Crystal record: Ag2SnSb (Fm-3m)

This crystal was modelled from Au2SnSb (R-3m) by replacing Au by Ag.

Structure relaxed by PBEsol in our DFT code. Relaxed separately: the hybrid HSE06 (our DFT code), the machine-learned potential MACE-MPA-0 and r2SCAN (our DFT code).

Computing times, on virtual CPUs of a shared AMD EPYC server
Method | k-points | One run
PBEsol (our DFT code) | 11×11×11 | 31 s on 1 CPU
r2SCAN (our DFT code) | 11×11×11 | 31 s on 1 CPU
MS-PBEl (VASP) | 11×11×11 | not given
HSE06 (our DFT code) | 9×9×9 | 31 s on 8 CPUs
MACE-MPA-0 | n/a | under 1 s on 1 CPU
One run is the wall time to compute the 4-atom cell from scratch, at fixed geometry with those k-points, plus any analysis of its bands, orbitals and charges, which differs between methods.

The cell's proportions changed by 90% as it relaxed. A machine-learned potential finds that this structure, once disturbed, distorts and gains at least 30 meV per atom. The Fermi velocity is from interpolated bands, which at times puts it 10 to 20% too low. HSE06 tends to make a metal's bands too wide and its moments too large, so a GGA is often nearer to measurement. The density of states is a broadened average over interpolated bands, and can be 20% or more from the value at the Fermi level itself.

{"space_group": "Fm-3m (No. 225)", "abc_angstrom": [7.015, 7.015, 7.015], "angles": [90, 90, 90], "sites": [["Sn", "4a", 0, 0, 0], ["Sb", "4b", 0, 0, 0.5], ["Ag", "8c", 0.25, 0.25, 0.25]]}

Property | Method and value
Formation energy (eV/atom) | PBEsol gives 0.110, HSE06 gives 0.151, MACE-MPA-0 gives 0.116, r2SCAN gives 0.225
Volume per atom (Å³) | PBEsol gives 21.57, HSE06 gives 22.72, MACE-MPA-0 gives 23.24, r2SCAN gives 22.53
Density of states at E_F (states/eV per atom) | PBEsol gives 0.33, HSE06 gives 0.29, r2SCAN gives 0.31
Highest phonon at Γ (cm⁻¹) | PBEsol gives 87, HSE06 gives 78, MACE-MPA-0 gives 65, r2SCAN gives 69
Mean Fermi velocity (10⁵ m/s) | PBEsol gives 11.6, HSE06 gives 12.6, r2SCAN gives 11.9

It has no band gap in PBEsol. It has none in HSE06 either.

At 0 K, PBEsol finds it unstable against strain. In PBEsol it is unstable against its elements.